Tetragonal EuRhBC from first principles

The starting structure is that of LaRhC2 (P41), with La replaced by Eu, and the C on one of its sites replaced by B.

VASP relaxed the atoms and the lattice in PBE+U, with PBE PAW potentials (B, C, Rh_pv, Eu), a 520 eV cutoff, Gaussian smearing of 0.1 eV, U = 6 eV on Eu f and 7×7×2 k-points along the computed cell's own vectors. The spins are collinear and spin–orbit coupling is left out, so no moment has an orbital part. An atom's moment is the part within a sphere round it, so the atoms' moments needn't add up to the cell's. In a test, a search of spin orders like the one below ended with antiparallel spins for three in four known antiferromagnets, and with parallel ones for seven in eight ferromagnets.

Computing times, on virtual CPUs of a shared server
Method | k-points | Work | Runs | Total CPU time
PBE+U (VASP) | 7×7×2 | 1 cell of 16 atoms, relaxed | 5 | 23 h
A total includes any relaxation, mostly from another method's geometry, and further runs for band edges, spin states, other properties or references, whose cells and meshes can differ.

The PBE+U formation energy is against the pure elements, each relaxed by the same method, and has no fitted corrections. In a test on known compounds, such values lay typically 0.05 eV per atom from measured enthalpies, and over 0.18 in one case of ten. It doesn't show whether the crystal is stable against other compounds.

Net spin moment of the 16-atom cell: PBE+U gives 27.60 μB
Formation energy: PBE+U gives −0.122 eV/atom
Volume: PBE+U gives 15.80 Å³ per atom

In PBE+U the state given has parallel spins, and no gap or one of under 0.1 eV. Its spins started with sizes of 7 μB on Eu. The crystal was first relaxed from a start with parallel spins, and two other patterns of signs were then tried at that geometry. The first state is the one given. The nearest other had antiparallel spins that don't cancel, with a net moment of 13.79 μB for this cell, and lay within 1 meV per atom of Eu of it, above or below. So small a difference leaves the true order open. The relaxation kept the symmetry of the atoms and their starting spins. Any distortions of under 0.02 Å were then averaged out.

The crystal is tetragonal (P41). Its 16-atom cell in JSON:
{"lattice_angstrom": [[4.1608, 0.0, 0.0], [0.0, 4.1608, 0.0], [0.0, 0.0, 14.6063]], "species": ["B", "B", "B", "B", "C", "C", "C", "C", "Rh", "Rh", "Rh", "Rh", "Eu", "Eu", "Eu", "Eu"], "fractional": [[0.6766, 0.3779, 0.5859], [0.6221, 0.6766, 0.8359], [0.3779, 0.3234, 0.3359], [0.3234, 0.6221, 0.0859], [0.8892, 0.3837, 0.505], [0.6163, 0.8892, 0.755], [0.3837, 0.1108, 0.255], [0.1108, 0.6163, 0.005], [0.6431, 0.6154, 0.9744], [0.3846, 0.6431, 0.2244], [0.6154, 0.3569, 0.7244], [0.3569, 0.3846, 0.4744], [0.8756, 0.8759, 0.3784], [0.1241, 0.8756, 0.6284], [0.8759, 0.1244, 0.1284], [0.1244, 0.1241, 0.8784]]}

Spin moments in μB, in the same order of atoms:
PBE+U: 0.00 0.00 0.00 0.00 −0.03 −0.03 −0.03 −0.03 −0.04 −0.04 −0.04 −0.04 6.65 6.65 6.65 6.65